Relaxed structures: Fe2O3

The amount of Ni in Fe2O3 was varied, by putting it in place of one Fe atom in cells of 20 and 10 atoms. In each cell the atoms and the lattice relaxed.

Fe2O3 (R-3c), spin-polarized, relaxed in LDA (VASP):
{"group": "R-3c", "cell": {"a": 4.664, "c": 13.131}, "sites": [["Fe", "12c", 0, 0, 0.1543], ["O", "18e", 0, 0.314, 0.75]]}

Ni substituting for Fe in Fe2O3 (R-3c), 12.5% Ni, spin-polarized, relaxed in LDA (VASP) (doubtful):
20
Lattice="-4.6911 0 0 2.3455 -4.0626 0 2.3455 -1.3542 8.6904" pbc="T T T"
Fe -2.346 -1.354 0.188
O -0.75 -3.979 1.06
O 1.475 -2.723 1.06
O -0.725 -1.424 1.06
Fe 2.346 -4.063 1.986
Ni 0 -2.708 2.393
O 0.914 -4.103 3.265
O -1.664 -2.803 3.265
O 0.751 -1.22 3.265
Fe -2.346 -1.354 4.169
Fe 2.346 -4.063 4.513
O -0.732 -4.146 5.432
O 1.611 -2.623 5.432
O -0.879 -1.356 5.432
Fe 0 -2.708 6.363
Fe -2.346 -1.354 6.687
O 0.738 -3.979 7.6
O -1.469 -2.713 7.6
O 0.731 -1.434 7.6
Fe 2.346 -4.063 8.532

Ni substituting for Fe in Fe2O3 (R-3c), 25% Ni, spin-polarized, relaxed in LDA (VASP) (doubtful):
10
Lattice="4.7175 0 0 2.3587 -4.0855 0 0 2.7236 -4.3112" pbc="T T T"
Fe 2.359 1.362 -4.112
O 3.966 -1.27 -3.259
O 1.476 -0.016 -3.259
O 3.994 1.286 -3.259
Fe 2.359 -1.362 -2.338
Ni 4.717 0 -1.932
O 3.112 -2.582 -1.075
O 5.643 -1.404 -1.075
O 3.039 -0.099 -1.075
Fe 4.717 -2.724 -0.172
